Relaxed structures: Zr5Pb3P

In Zr5Pb3P, one P atom in 4 was replaced by O, S or Se. All runs used one cell of 36 atoms, in which the atoms and the lattice relaxed.

Zr5Pb3P (P63/mcm), relaxed in HSE06:
{"group": "P6_3/mcm", "cell": {"a": 8.656, "c": 6.01}, "sites": [["P", "2b", 0, 0, 0], ["Pb", "6g", 0, 0.4, 0.75], ["Zr", "4d", "1/3", "2/3", 0], ["Zr", "6g", 0, 0.2454, 0.25]]}

O substituting for P in Zr5Pb3P (P63/mcm), 1 in 4, relaxed in r2SCAN:
{"group": "P-31m", "cell": {"a": 8.636, "c": 12.074}, "sites": [["O", "1a", 0, 0, 0], ["P", "1b", 0, 0, 0.5], ["P", "2e", 0, 0, 0.2457], ["Pb", "6k", 0, 0.3989, 0.3751], ["Pb", "6k", 0, 0.4025, 0.873], ["Zr", "2c", "1/3", "2/3", 0], ["Zr", "2d", "1/3", "2/3", 0.5], ["Zr", "4h", "1/3", "2/3", 0.2501], ["Zr", "6k", 0, 0.2352, 0.1123], ["Zr", "6k", 0, 0.2456, 0.627]]}

O substituting for P in Zr5Pb3P (P63/mcm), 1 in 4, relaxed in PBEsol:
{"group": "P-31m", "cell": {"a": 8.562, "c": 11.926}, "sites": [["O", "1a", 0, 0, 0], ["P", "1b", 0, 0, 0.5], ["P", "2e", 0, 0, 0.2473], ["Pb", "6k", 0, 0.3982, 0.3749], ["Pb", "6k", 0, 0.4026, 0.8729], ["Zr", "2c", "1/3", "2/3", 0], ["Zr", "2d", "1/3", "2/3", 0.5], ["Zr", "4h", "1/3", "2/3", 0.2502], ["Zr", "6k", 0, 0.234, 0.1126], ["Zr", "6k", 0, 0.2465, 0.6264]]}

O substituting for P in Zr5Pb3P (P63/mcm), 1 in 4, relaxed in HSE06:
{"group": "P-31m", "cell": {"a": 8.605, "c": 12.005}, "sites": [["O", "1a", 0, 0, 0], ["P", "1b", 0, 0, 0.5], ["P", "2e", 0, 0, 0.2463], ["Pb", "6k", 0, 0.3993, 0.3751], ["Pb", "6k", 0, 0.4028, 0.873], ["Zr", "2c", "1/3", "2/3", 0], ["Zr", "2d", "1/3", "2/3", 0.5], ["Zr", "4h", "1/3", "2/3", 0.2501], ["Zr", "6k", 0, 0.2349, 0.1127], ["Zr", "6k", 0, 0.2457, 0.6268]]}

S substituting for P in Zr5Pb3P (P63/mcm), 1 in 4, relaxed in r2SCAN:
{"group": "P-31m", "cell": {"a": 8.675, "c": 12.113}, "sites": [["P", "1b", 0, 0, 0.5], ["P", "2e", 0, 0, 0.2512], ["Pb", "6k", 0, 0.3994, 0.875], ["Pb", "6k", 0, 0.3997, 0.3749], ["S", "1a", 0, 0, 0], ["Zr", "2c", "1/3", "2/3", 0], ["Zr", "2d", "1/3", "2/3", 0.5], ["Zr", "4h", "1/3", "2/3", 0.2496], ["Zr", "6k", 0, 0.2463, 0.1264], ["Zr", "6k", 0, 0.2466, 0.6242]]}

S substituting for P in Zr5Pb3P (P63/mcm), 1 in 4, relaxed in PBEsol:
{"group": "P-31m", "cell": {"a": 8.599, "c": 11.959}, "sites": [["P", "1b", 0, 0, 0.5], ["P", "2e", 0, 0, 0.2518], ["Pb", "6k", 0, 0.3988, 0.3749], ["Pb", "6k", 0, 0.3993, 0.8749], ["S", "1a", 0, 0, 0], ["Zr", "2c", "1/3", "2/3", 0], ["Zr", "2d", "1/3", "2/3", 0.5], ["Zr", "4h", "1/3", "2/3", 0.2497], ["Zr", "6k", 0, 0.2454, 0.1258], ["Zr", "6k", 0, 0.2471, 0.624]]}

S substituting for P in Zr5Pb3P (P63/mcm), 1 in 4, relaxed in HSE06:
{"group": "P-31m", "cell": {"a": 8.643, "c": 12.043}, "sites": [["P", "1b", 0, 0, 0.5], ["P", "2e", 0, 0, 0.2512], ["Pb", "6k", 0, 0.3998, 0.8749], ["Pb", "6k", 0, 0.4, 0.375], ["S", "1a", 0, 0, 0], ["Zr", "2c", "1/3", "2/3", 0], ["Zr", "2d", "1/3", "2/3", 0.5], ["Zr", "4h", "1/3", "2/3", 0.2496], ["Zr", "6k", 0, 0.2459, 0.1262], ["Zr", "6k", 0, 0.2464, 0.6241]]}

Se substituting for P in Zr5Pb3P (P63/mcm), 1 in 4, relaxed in r2SCAN:
{"group": "P-31m", "cell": {"a": 8.686, "c": 12.157}, "sites": [["P", "1b", 0, 0, 0.5], ["P", "2e", 0, 0, 0.2524], ["Pb", "6k", 0, 0.3974, 0.8758], ["Pb", "6k", 0, 0.4002, 0.3755], ["Se", "1a", 0, 0, 0], ["Zr", "2c", "1/3", "2/3", 0], ["Zr", "2d", "1/3", "2/3", 0.5], ["Zr", "4h", "1/3", "2/3", 0.2495], ["Zr", "6k", 0, 0.2466, 0.6237], ["Zr", "6k", 0, 0.2516, 0.1325]]}

Se substituting for P in Zr5Pb3P (P63/mcm), 1 in 4, relaxed in PBEsol:
{"group": "P-31m", "cell": {"a": 8.612, "c": 11.992}, "sites": [["P", "1b", 0, 0, 0.5], ["P", "2e", 0, 0, 0.2527], ["Pb", "6k", 0, 0.3971, 0.8757], ["Pb", "6k", 0, 0.3994, 0.3755], ["Se", "1a", 0, 0, 0], ["Zr", "2c", "1/3", "2/3", 0], ["Zr", "2d", "1/3", "2/3", 0.5], ["Zr", "4h", "1/3", "2/3", 0.2496], ["Zr", "6k", 0, 0.2472, 0.6236], ["Zr", "6k", 0, 0.2514, 0.1318]]}

Se substituting for P in Zr5Pb3P (P63/mcm), 1 in 4, relaxed in HSE06:
{"group": "P-31m", "cell": {"a": 8.655, "c": 12.086}, "sites": [["P", "1b", 0, 0, 0.5], ["P", "2e", 0, 0, 0.2526], ["Pb", "6k", 0, 0.3979, 0.8757], ["Pb", "6k", 0, 0.4006, 0.3755], ["Se", "1a", 0, 0, 0], ["Zr", "2c", "1/3", "2/3", 0], ["Zr", "2d", "1/3", "2/3", 0.5], ["Zr", "4h", "1/3", "2/3", 0.2495], ["Zr", "6k", 0, 0.2465, 0.6236], ["Zr", "6k", 0, 0.2511, 0.1323]]}
